Computed properties of CoAsO4 (P2/m)

CoAsO4 was modelled from CoAsO4 (C2/m) by rearranging the Co and As atoms into a pattern of space group P2/m.

Method
VASP relaxed the cell in r2SCAN+rVV10, with PBE PAW potentials (O, Co, As), a 520 eV cutoff, Gaussian smearing of 0.02 eV. That geometry also served for G0W0@HSE06 (VASP).

Computing times, on virtual CPUs of a shared Intel Xeon server
Method | k-points | One run
r2SCAN+rVV10 (VASP) | 6×9×5 | 4.1 min on 1 CPU
mBEEF (VASP) | 6×9×5 | 3.6 min on 1 CPU
r2SCAN (VASP) | 6×9×5 | 4.8 min on 1 CPU
PBE0 (VASP) | 3×5×3 | 2 min on 4 CPUs
HSE06 (VASP) | 3×5×3 | 3.3 min on 4 CPUs
G0W0@HSE06 (VASP) | 4×6×4 | 70 min on 16 CPUs
evGW0@PBEsol (VASP) | 4×6×4 | 20 min on 16 CPUs
RPA@r2SCAN (VASP) | n/a | 43 min on 8 CPUs
G0W0+BSE (VASP) | 7×11×6 | 18 min on 16 CPUs
One run is the wall time to compute the 6-atom cell from scratch, at fixed geometry with those k-points, plus any analysis of its bands, orbitals and charges, which differs between methods. The time of a method with +BSE in its name includes its semilocal bands and screening, but not the run whose gap it borrows. The RPA's time for a cell covers about twenty starts of its program, on the primitive cell and several k-meshes, which count as one run.

The G0W0@HSE06 gap is rough, as its basis and k-mesh aren't fully converged. The properties listed below are for a state with no moment on Co.

Properties
Property | r2SCAN+rVV10 | G0W0@HSE06
Band gap (eV) | 1.83 | 4.52
Formation energy (eV/atom) | −1.338 | n/a
Volume per atom (Å³) | 10.24 | n/a
Bulk modulus (GPa) | 91 | n/a

In r2SCAN+rVV10 the gap is indirect; the valence edge is mainly Co d and O p; the conduction edge is mainly Co d. In Quantum ESPRESSO, rev-vdW-DF2 gives a band gap of 1.19 eV (while in VASP it gives 1.10 eV). The self-consistent evGW0@PBEsol in the program VASP gives a band gap of 3.02 eV. Local-orbital vdW-DF2 in the program SIESTA disagrees on the volume per atom, giving 11.52 Å³. PBEsol+DMFT in the program w2dynamics has no result, as its Monte Carlo chains stayed in different states. Excitons were added by the Bethe-Salpeter equation (G0W0+BSE, in VASP), on r2SCAN bands moved rigidly to the gap of G0W0@HSE06. In tests, such excitons' binding energies lay 10 to 90% above those of published calculations. The ions are held still. In a polar crystal their screening weakens the real binding, at times severalfold if it is well under 1 eV. Too narrow a borrowed gap puts the excitons too low by as much, and an index too high. In G0W0+BSE, the lowest direct exciton's binding energy is 2.12 eV and the lowest bright exciton's energy is 4.03 eV. The binding energy counts from the smallest direct gap, and that exciton is dark or weak.

Stability
At 0 K, rev-vdW-DF2 in the program VASP finds no imaginary vibration at the zone centre. In r2SCAN+rVV10 another structure, of space group Pnc2, lies 39 meV/atom lower. The RPA's numerical error is about 5 meV per atom in a crystal with a clear gap and 15 in one without, or at times three times that, so it doesn't resolve smaller differences. Its formation energies count from magnetic elements whose own energies can be 0.1 to 0.2 eV per atom off. In RPA@r2SCAN (VASP), at the r2SCAN+rVV10 geometry, this crystal's formation energy from the elements is −1.247 eV/atom, and another structure, of space group Pnc2, lies 32 meV/atom lower.

Structure
The crystal is monoclinic (P2/m). Its primitive cell in fractional coordinates:
a, b, c = 4.48, 2.828, 4.85 Å; α, β, γ = 90°, 90.21°, 90°
O 0.2262 0 0.6622
O 0.2138 0.5 0.1778
O 0.8004 0.5 0.8201
O 0.7881 0 0.3358
Co 0.0071 0 0.999
As 0.0071 0.5 0.499